Tetragonal BAl4Sb5 from first principles

BAl4Sb5 was modelled from GaAl4Sb5 (I-4; itself made from AlSb by substitution) by replacing Ga by B.

Our DFT code relaxed the cell in r2SCAN, with our DFT code's soft PAW datasets, plane waves to 500 eV, Gaussian smearing of 0.02 eV. That geometry also served for G0W0@PBEsol (VASP). A copy was also relaxed with PBEsol (our DFT code).

Computing times, on virtual CPUs of a shared Intel Xeon server
Method | k-points | One run
r2SCAN (our DFT code) | 5×5×5 | 1.8 min on 1 CPU
PBEsol (our DFT code) | 5×5×5 | 56 s on 1 CPU
HSEsol (our DFT code) | 3×3×3 | 2 min on 1 CPU
HSE06 (VASP) | 3×3×3 | not given
G0W0@PBEsol (VASP) | 2×2×2 | not given
evGW0@r2SCAN (VASP) | 2×2×2 | not given
One run is the wall time to compute the 10-atom cell from scratch, at fixed geometry with those k-points, plus any analysis of its bands, orbitals and charges, which differs between methods.

The G0W0@PBEsol gap is rough, as its basis and k-mesh aren't fully converged. Spin-orbit coupling is left out of the properties listed below, though the crystal holds Sb.

data_BAl4Sb5
_symmetry_space_group_name_H-M 'I-4'
_symmetry_Int_Tables_number 82
_cell_length_a 9.456
_cell_length_b 9.456
_cell_length_c 6.011
_cell_angle_alpha 90
_cell_angle_beta 90
_cell_angle_gamma 90
loop_
_atom_site_label
_atom_site_fract_x
_atom_site_fract_y
_atom_site_fract_z
Al1 0.1023 0.2079 0.2484
B1 0.5 0 0.25
Sb1 0.5878 0.1823 0.0315
Sb2 0 0 0

Band gap (eV): r2SCAN gives 1.30, G0W0@PBEsol gives 1.41, PBEsol gives 0.96
Formation energy (eV/atom): r2SCAN gives −0.092, PBEsol gives 0.028
Volume per atom (Å³): r2SCAN gives 26.88, PBEsol gives 26.53
Mean static permittivity: r2SCAN gives 12.2, PBEsol gives 14.0
Bulk modulus (GPa): PBEsol gives 61

In r2SCAN the gap is indirect; the valence edge is mainly Sb p. The self-consistent evGW0@r2SCAN in the program VASP gives a band gap of 1.57 eV.

At 0 K, r2SCAN finds no imaginary vibration at the zone centre.